Relaxed structures: Mg3IrCu2

One point defect at a time was put into Mg3IrCu2: Cu-on-Mg antisite (next to 5 Cu and 3 Ir); Mg vacancy (next to 7 Cu, 1 Ir and 6 Mg); Ir vacancy. The perfect cell has 48 atoms. Its lattice was held, and the atoms relaxed.

A neutral Cu-on-Mg antisite (next to 5 Cu and 3 Ir) in Mg3IrCu2 (P-3m1), 48-atom cell, relaxed in r2SCAN:
{"group": "P3m1", "cell": {"a": 8.771, "c": 10.772}, "sites": [["Cu", "1a", 0, 0, 0.6658], ["Cu", "1b", "1/3", "2/3", 0.0035], ["Cu", "1b", "1/3", "2/3", 0.2401], ["Cu", "1b", "1/3", "2/3", 0.4694], ["Cu", "1c", "2/3", "1/3", 0.3222], ["Cu", "3d", 0.1784, 0.3568, 0.3235], ["Cu", "3d", 0.3303, 0.1652, 0.5051], ["Cu", "3d", 0.331, 0.1655, 0.0021], ["Cu", "3d", 0.5023, 0.0047, 0.6785], ["Ir", "1a", 0, 0, 0.1634], ["Ir", "1c", "2/3", "1/3", 0.8321], ["Ir", "3d", 0.0059, 0.5029, 0.1718], ["Ir", "3d", 0.168, 0.3361, 0.8316], ["Mg", "1a", 0, 0, 0.4106], ["Mg", "1a", 0, 0, 0.9139], ["Mg", "1b", "1/3", "2/3", 0.7487], ["Mg", "1c", "2/3", "1/3", 0.0834], ["Mg", "1c", "2/3", "1/3", 0.584], ["Mg", "3d", 0.1673, 0.3347, 0.0822], ["Mg", "3d", 0.1699, 0.3399, 0.5826], ["Mg", "3d", 0.3313, 0.1656, 0.7547], ["Mg", "3d", 0.3316, 0.1658, 0.2488], ["Mg", "3d", 0.5004, 0.0007, 0.9214], ["Mg", "3d", 0.5031, 0.0063, 0.4186]]}

A neutral Cu-on-Mg antisite (next to 5 Cu and 3 Ir) in Mg3IrCu2 (P-3m1), 48-atom cell, relaxed in PBEsol:
{"group": "P3m1", "cell": {"a": 8.751, "c": 10.748}, "sites": [["Cu", "1a", 0, 0, 0.2345], ["Cu", "1a", 0, 0, 0.4634], ["Cu", "1a", 0, 0, 0.9987], ["Cu", "1b", "1/3", "2/3", 0.3196], ["Cu", "1c", "2/3", "1/3", 0.6638], ["Cu", "3d", 0.1697, 0.3395, 0.6806], ["Cu", "3d", 0.306, 0.153, 0.3229], ["Cu", "3d", 0.5019, 0.0038, 0.0034], ["Cu", "3d", 0.5022, 0.0045, 0.5069], ["Ir", "1b", "1/3", "2/3", 0.8312], ["Ir", "1c", "2/3", "1/3", 0.1621], ["Ir", "3d", 0.1644, 0.3287, 0.1731], ["Ir", "3d", 0.329, 0.1645, 0.8315], ["Mg", "1a", 0, 0, 0.746], ["Mg", "1b", "1/3", "2/3", 0.0822], ["Mg", "1b", "1/3", "2/3", 0.5834], ["Mg", "1c", "2/3", "1/3", 0.4101], ["Mg", "1c", "2/3", "1/3", 0.9127], ["Mg", "3d", 0.1675, 0.3351, 0.9225], ["Mg", "3d", 0.1707, 0.3415, 0.4201], ["Mg", "3d", 0.325, 0.1625, 0.5819], ["Mg", "3d", 0.3307, 0.1653, 0.0822], ["Mg", "3d", 0.5016, 0.0031, 0.7554], ["Mg", "3d", 0.5016, 0.0031, 0.2503]]}

A neutral Mg vacancy (next to 7 Cu, 1 Ir and 6 Mg) in Mg3IrCu2 (P-3m1), 48-atom cell, relaxed in r2SCAN (doubtful: the result may have an error that comes from the set-up or the analysis):
{"group": "P3m1", "cell": {"a": 8.771, "c": 10.772}, "sites": [["Cu", "1a", 0, 0, 0.33], ["Cu", "1b", "1/3", "2/3", 0.68], ["Cu", "1c", "2/3", "1/3", 0.4891], ["Cu", "1c", "2/3", "1/3", 0.9855], ["Cu", "3d", 0.0925, 0.185, 0.5423], ["Cu", "3d", 0.1682, 0.3363, 0.0064], ["Cu", "3d", 0.3239, 0.162, 0.6712], ["Cu", "3d", 0.5038, 0.0077, 0.317], ["Ir", "1a", 0, 0, 0.8015], ["Ir", "1b", "1/3", "2/3", 0.174], ["Ir", "3d", 0.3283, 0.1641, 0.1654], ["Ir", "3d", 0.5021, 0.0042, 0.8295], ["Mg", "1a", 0, 0, 0.0722], ["Mg", "1b", "1/3", "2/3", 0.4198], ["Mg", "1b", "1/3", "2/3", 0.9212], ["Mg", "1c", "2/3", "1/3", 0.2349], ["Mg", "1c", "2/3", "1/3", 0.7404], ["Mg", "3d", 0.0069, 0.5035, 0.5789], ["Mg", "3d", 0.1661, 0.3322, 0.2549], ["Mg", "3d", 0.1713, 0.3425, 0.7571], ["Mg", "3d", 0.3264, 0.1632, 0.9146], ["Mg", "3d", 0.3404, 0.1702, 0.412], ["Mg", "3d", 0.5008, 0.0016, 0.0787]]}

A neutral Mg vacancy (next to 7 Cu, 1 Ir and 6 Mg) in Mg3IrCu2 (P-3m1), 48-atom cell, relaxed in PBEsol (doubtful: the result may have an error that comes from the set-up or the analysis):
{"group": "P3m1", "cell": {"a": 8.751, "c": 10.748}, "sites": [["Cu", "1a", 0, 0, 0.33], ["Cu", "1b", "1/3", "2/3", 0.6797], ["Cu", "1c", "2/3", "1/3", 0.4867], ["Cu", "1c", "2/3", "1/3", 0.9792], ["Cu", "3d", 0.0928, 0.1855, 0.544], ["Cu", "3d", 0.1697, 0.3395, 0.0128], ["Cu", "3d", 0.3265, 0.1632, 0.6712], ["Cu", "3d", 0.5051, 0.0101, 0.3169], ["Ir", "1a", 0, 0, 0.7784], ["Ir", "1b", "1/3", "2/3", 0.1732], ["Ir", "3d", 0.3258, 0.1629, 0.1657], ["Ir", "3d", 0.5037, 0.0074, 0.8292], ["Mg", "1a", 0, 0, 0.0712], ["Mg", "1b", "1/3", "2/3", 0.4203], ["Mg", "1b", "1/3", "2/3", 0.9213], ["Mg", "1c", "2/3", "1/3", 0.2317], ["Mg", "1c", "2/3", "1/3", 0.7363], ["Mg", "3d", 0.0076, 0.5038, 0.5779], ["Mg", "3d", 0.1666, 0.3332, 0.2593], ["Mg", "3d", 0.1729, 0.3457, 0.7591], ["Mg", "3d", 0.3209, 0.1605, 0.9142], ["Mg", "3d", 0.3394, 0.1697, 0.4128], ["Mg", "3d", 0.502, 0.004, 0.0785]]}

A neutral Ir vacancy in Mg3IrCu2 (P-3m1), 48-atom cell, relaxed in r2SCAN (doubtful: the result may have an error that comes from the set-up or the analysis):
{"group": "P3m1", "cell": {"a": 8.771, "c": 10.772}, "sites": [["Cu", "1a", 0, 0, 0.3221], ["Cu", "1b", "1/3", "2/3", 0.6752], ["Cu", "1c", "2/3", "1/3", 0.4996], ["Cu", "1c", "2/3", "1/3", 0.9994], ["Cu", "3d", 0.1652, 0.3303, 0.5042], ["Cu", "3d", 0.1715, 0.343, 0.0055], ["Cu", "3d", 0.3431, 0.1716, 0.668], ["Cu", "3d", 0.502, 0.0041, 0.3266], ["Ir", "1b", "1/3", "2/3", 0.1681], ["Ir", "3d", 0.0006, 0.5003, 0.8316], ["Ir", "3d", 0.3296, 0.1648, 0.1655], ["Mg", "1a", 0, 0, 0.0791], ["Mg", "1a", 0, 0, 0.5847], ["Mg", "1b", "1/3", "2/3", 0.4173], ["Mg", "1b", "1/3", "2/3", 0.9177], ["Mg", "1c", "2/3", "1/3", 0.2447], ["Mg", "1c", "2/3", "1/3", 0.7538], ["Mg", "3d", 0.0022, 0.5011, 0.5832], ["Mg", "3d", 0.1656, 0.3311, 0.7535], ["Mg", "3d", 0.1671, 0.3343, 0.25], ["Mg", "3d", 0.3316, 0.1658, 0.4146], ["Mg", "3d", 0.3351, 0.1676, 0.9171], ["Mg", "3d", 0.5006, 0.0013, 0.0826]]}

A neutral Ir vacancy in Mg3IrCu2 (P-3m1), 48-atom cell, relaxed in PBEsol (doubtful: the result may have an error that comes from the set-up or the analysis):
{"group": "P3m1", "cell": {"a": 8.751, "c": 10.748}, "sites": [["Cu", "1a", 0, 0, 0.3201], ["Cu", "1b", "1/3", "2/3", 0.6766], ["Cu", "1c", "2/3", "1/3", 0.5004], ["Cu", "1c", "2/3", "1/3", 0.9989], ["Cu", "3d", 0.165, 0.33, 0.5048], ["Cu", "3d", 0.1719, 0.3438, 0.0064], ["Cu", "3d", 0.3441, 0.1721, 0.6678], ["Cu", "3d", 0.5019, 0.0039, 0.3256], ["Ir", "1b", "1/3", "2/3", 0.1681], ["Ir", "3d", 0.0006, 0.5003, 0.8311], ["Ir", "3d", 0.3292, 0.1646, 0.1658], ["Mg", "1a", 0, 0, 0.077], ["Mg", "1a", 0, 0, 0.585], ["Mg", "1b", "1/3", "2/3", 0.4177], ["Mg", "1b", "1/3", "2/3", 0.9179], ["Mg", "1c", "2/3", "1/3", 0.2449], ["Mg", "1c", "2/3", "1/3", 0.7537], ["Mg", "3d", 0.0027, 0.5014, 0.5825], ["Mg", "3d", 0.1646, 0.3293, 0.754], ["Mg", "3d", 0.1672, 0.3345, 0.2508], ["Mg", "3d", 0.3317, 0.1658, 0.415], ["Mg", "3d", 0.3339, 0.167, 0.9169], ["Mg", "3d", 0.5009, 0.0018, 0.0822]]}
